Tetragonal Hf5MnSb2 from first principles

The starting structure is Materials Project mp-1212462.

VASP relaxed the atoms and the lattice in PBE, with PBE PAW potentials (Mn_pv, Sb, Hf_pv), a 520 eV cutoff, Gaussian smearing of 0.1 eV and 5×5×5 k-points along the computed cell's own vectors. The spins are collinear and spin–orbit coupling is left out, so no moment has an orbital part. An atom's moment is the part within a sphere round it, so the atoms' moments needn't add up to the cell's. In a test, such moments on V to Ni lay typically 0.2 to 0.4 μB from measured ordered moments. In a test, a search of spin orders like the one below ended with antiparallel spins for three in four known antiferromagnets, and with parallel ones for seven in eight ferromagnets.

Computing times, on virtual CPUs of a shared Intel Xeon server
Method | k-points | Work | Runs | Total CPU time
PBE (VASP) | 5×5×5 | 1 cell of 16 atoms, relaxed | 4 | 3.2 h
A total includes any relaxation, mostly from another method's geometry, and further runs for band edges, spin states, other properties or references, whose cells and meshes can differ.

The PBE formation energy is against the pure elements, each relaxed by the same method, and has no fitted corrections. In a test on known compounds, such values lay typically 0.05 eV per atom from measured enthalpies, and over 0.18 in one case of ten. It doesn't show whether the crystal is stable against other compounds.

The crystal is tetragonal (I4/mcm). Its 16-atom cell in POSCAR format:
Hf5MnSb2
1.0
-5.4715 5.4715 2.7829
5.4715 -5.4715 2.7829
5.4715 5.4715 -2.7829
Mn Sb Hf
2 4 10
Direct
0.25 0.25 0
0.75 0.75 0
0.664 0.164 0.828
0.336 0.836 0.172
0.164 0.336 0.5
0.836 0.664 0.5
0.2007 0.0704 0.2711
0.7993 0.9296 0.7289
0.0704 0.7993 0.8697
0.7007 0.4296 0.1303
0.9296 0.2007 0.1303
0.2993 0.5704 0.8697
0.5704 0.7007 0.2711
0.4296 0.2993 0.7289
0.75 0.25 0.5
0.25 0.75 0.5

Spin moments in μB, in the same order of atoms:
PBE: 1.15 1.15 0.00 0.00 0.00 0.00 −0.07 −0.07 −0.07 −0.07 −0.07 −0.07 −0.07 −0.07 0.08 0.08

Net spin moment of the 16-atom cell: PBE gives 1.79 μB
Formation energy: PBE gives −0.410 eV/atom
Volume: PBE gives 20.83 Å³ per atom

In PBE the state given has parallel spins, and no gap or one of under 0.1 eV. Its spins started with sizes of 4 μB on Mn. The crystal was first relaxed from a start with parallel spins, and one other pattern of signs was then tried at that geometry. The first state is the one given. The other had no atom with a moment of 0.1 μB or more, with a net moment of 0.00 μB for this cell, and lay 43 meV per atom of Mn above it. An order that wasn't tried may lie lower. The relaxation kept the symmetry of the atoms and their starting spins. Any distortions of under 0.02 Å were then averaged out.